KIrSe2 (R-3m)

The starting structure is a calculated one from the Alexandria database (agm002282480).

r2SCAN: meta-GGA DFT (VASP), gave the structure
HSE06: hybrid DFT (VASP), relaxed for itself

Computing times, on virtual CPUs of a shared Intel Xeon server
Method | k-points | One run
r2SCAN (VASP) | 8×8×8 | 80 s on 1 CPU
HLE17 (VASP) | 8×8×8 | 1.9 min on 1 CPU
r2SCAN+rVV10 (VASP) | 8×8×8 | 2.7 min on 1 CPU
RS-DDH (VASP) | 5×5×5 | 4.9 min on 4 CPUs
HSE06 (VASP) | 4×4×4 | 2.9 min on 8 CPUs
One run is the wall time to compute the 4-atom cell from scratch, at fixed geometry with those k-points, plus any analysis of its bands, orbitals and charges, which differs between methods. One run of RS-DDH (VASP) leaves out the run for its permittivity. Semilocal runs correct the energies, forces and stresses of HSE06 (VASP) for a coarse k-mesh, and a single run's time leaves them out.

Spin-orbit coupling is left out of the gap, though the crystal holds Ir. A mobility here is the drift mobility that phonons alone allow, with no impurities, defects or alloy disorder; a Hall mobility can be 0.6 to 2 times that. It is from the Boltzmann equation at the r2SCAN geometry, with bands fitted to a separate HSE06 run and spin–orbit coupling added. The phonons and couplings are PBEsol's, as the program for them takes no meta-GGA. The phonons are adjusted to match the speeds of sound and zone-centre vibrations of r2SCAN (VASP), and PBEsol's permittivity is lowered by a rule tuned to measured ones. In tests with r2SCAN the mobility was 0.7 to 1.2 times the highest measured one for the purest crystals (Si, Ge, GaAs and InP). Across 33 crystals this ratio was typically 1.3, as it was with PBEsol, and between 0.8 and 5 in four cases out of five. A change of under about 10% can be numerical. The HSE06 k-mesh is coarse, which can put its gap about 0.05 eV off.

The crystal is trigonal (R-3m). Its primitive cell in JSON:
{"lattice_angstrom": [[-3.8797, 0.0, 0.0], [1.9399, -3.3599, 0.0], [1.9399, 1.12, 7.0369]], "species": ["K", "Se", "Se", "Ir"], "fractional": [[0.0, 0.0, 0.0], [0.4464, 0.2232, 0.6695], [0.5536, 0.7768, 0.3305], [0.0, 0.5, 0.5]]}

At 0 K, r2SCAN finds no imaginary vibration at the zone centre.

Property | Method and value
Band gap (eV) | r2SCAN gives 1.21, HSE06 gives 1.96
Formation energy (eV/atom) | r2SCAN gives −0.771, HSE06 gives −0.813
Volume per atom (Å³) | r2SCAN gives 22.93, HSE06 gives 22.88
Electron mobility at 300 K (mean over directions), in cm²/(V s) | r2SCAN gives 181

In r2SCAN the gap is indirect; the valence edge is mainly Ir d and Se p; the conduction edge is mainly Ir d. Local-orbital BLYP in the program SIESTA disagrees on the volume per atom, giving 24.74 Å³.